Relaxed structures: AlSb

Shear strain was applied to AlSb between [110] and [001]. The strain is the decrease of the right angle between them, in hundredths of a radian. Only the atoms relaxed in the strained cells.

AlSb (F-43m), +0.75% shear strain between [110] and [001], relaxed in HSE06 (our DFT code):
{"group": "Cm", "cell": {"a": 7.529, "b": 4.362, "c": 4.362, "beta": 124.98}, "sites": [["Al", "2a", 0, 0, 0.9992], ["Sb", "2a", 0.25, 0.5, 0.2508]]}

AlSb (F-43m), +0.75% shear strain between [110] and [001], relaxed in PBEsol (GPAW):
{"group": "Cm", "cell": {"a": 7.508, "b": 4.35, "c": 4.35, "beta": 124.98}, "sites": [["Al", "2a", 0.5, 0.5, 0.0008], ["Sb", "2a", 0.25, 0, 0.7492]]}

AlSb (F-43m), +0.75% shear strain between [110] and [001], relaxed in r2SCAN (our DFT code):
{"group": "Cm", "cell": {"a": 7.539, "b": 4.368, "c": 4.368, "beta": 124.98}, "sites": [["Al", "2a", 0, 0, 0.9992], ["Sb", "2a", 0.25, 0.5, 0.2508]]}

AlSb (F-43m), +0.75% shear strain between [110] and [001], relaxed in LDA (VASP):
{"group": "Cm", "cell": {"a": 7.481, "b": 4.334, "c": 4.334, "beta": 124.98}, "sites": [["Al", "2a", 0, 0, 0.9992], ["Sb", "2a", 0.25, 0.5, 0.2508]]}

AlSb (F-43m), +0.75% shear strain between [110] and [001], relaxed in optB88-vdW (CP2K):
{"group": "Cm", "cell": {"a": 7.602, "b": 4.404, "c": 4.404, "beta": 124.98}, "sites": [["Al", "2a", 0, 0, 0.9993], ["Sb", "2a", 0.25, 0.5, 0.2507]]}

AlSb (F-43m), +1.5% shear strain between [110] and [001], relaxed in HSE06 (our DFT code):
{"group": "Cm", "cell": {"a": 7.502, "b": 4.362, "c": 4.362, "beta": 124.69}, "sites": [["Al", "2a", 0, 0, 0.9985], ["Sb", "2a", 0.25, 0.5, 0.2515]]}

AlSb (F-43m), +1.5% shear strain between [110] and [001], relaxed in PBEsol (GPAW):
{"group": "Cm", "cell": {"a": 7.482, "b": 4.35, "c": 4.35, "beta": 124.69}, "sites": [["Al", "2a", 0.5, 0.5, 0.0016], ["Sb", "2a", 0.25, 0, 0.7484]]}

AlSb (F-43m), +1.5% shear strain between [110] and [001], relaxed in r2SCAN (our DFT code):
{"group": "Cm", "cell": {"a": 7.512, "b": 4.368, "c": 4.368, "beta": 124.69}, "sites": [["Al", "2a", 0, 0, 0.9985], ["Sb", "2a", 0.25, 0.5, 0.2515]]}

AlSb (F-43m), +1.5% shear strain between [110] and [001], relaxed in LDA (VASP):
{"group": "Cm", "cell": {"a": 7.454, "b": 4.334, "c": 4.334, "beta": 124.69}, "sites": [["Al", "2a", 0, 0, 0.9984], ["Sb", "2a", 0.25, 0.5, 0.2516]]}

AlSb (F-43m), +1.5% shear strain between [110] and [001], relaxed in optB88-vdW (CP2K):
{"group": "Cm", "cell": {"a": 7.575, "b": 4.404, "c": 4.405, "beta": 124.69}, "sites": [["Al", "2a", 0, 0, 0.9986], ["Sb", "2a", 0.25, 0.5, 0.2514]]}

AlSb (F-43m), +2.25% shear strain between [110] and [001], relaxed in HSE06 (our DFT code):
{"group": "Cm", "cell": {"a": 7.476, "b": 4.362, "c": 4.363, "beta": 124.4}, "sites": [["Al", "2a", 0.0001, 0, 0.9977], ["Sb", "2a", 0.25, 0.5, 0.2523]]}

AlSb (F-43m), +2.25% shear strain between [110] and [001], relaxed in PBEsol (GPAW):
{"group": "Cm", "cell": {"a": 7.455, "b": 4.35, "c": 4.351, "beta": 124.4}, "sites": [["Al", "2a", 0.4999, 0.5, 0.0024], ["Sb", "2a", 0.2501, 0, 0.7476]]}

AlSb (F-43m), +2.25% shear strain between [110] and [001], relaxed in r2SCAN (our DFT code):
{"group": "Cm", "cell": {"a": 7.486, "b": 4.368, "c": 4.368, "beta": 124.4}, "sites": [["Al", "2a", 0.0001, 0, 0.9977], ["Sb", "2a", 0.2499, 0.5, 0.2523]]}

AlSb (F-43m), +2.25% shear strain between [110] and [001], relaxed in LDA (VASP):
{"group": "Cm", "cell": {"a": 7.428, "b": 4.334, "c": 4.335, "beta": 124.4}, "sites": [["Al", "2a", 0.0001, 0, 0.9975], ["Sb", "2a", 0.25, 0.5, 0.2525]]}

AlSb (F-43m), +2.25% shear strain between [110] and [001], relaxed in optB88-vdW (CP2K):
{"group": "Cm", "cell": {"a": 7.548, "b": 4.404, "c": 4.405, "beta": 124.4}, "sites": [["Al", "2a", 0.0001, 0, 0.9979], ["Sb", "2a", 0.2499, 0.5, 0.2521]]}
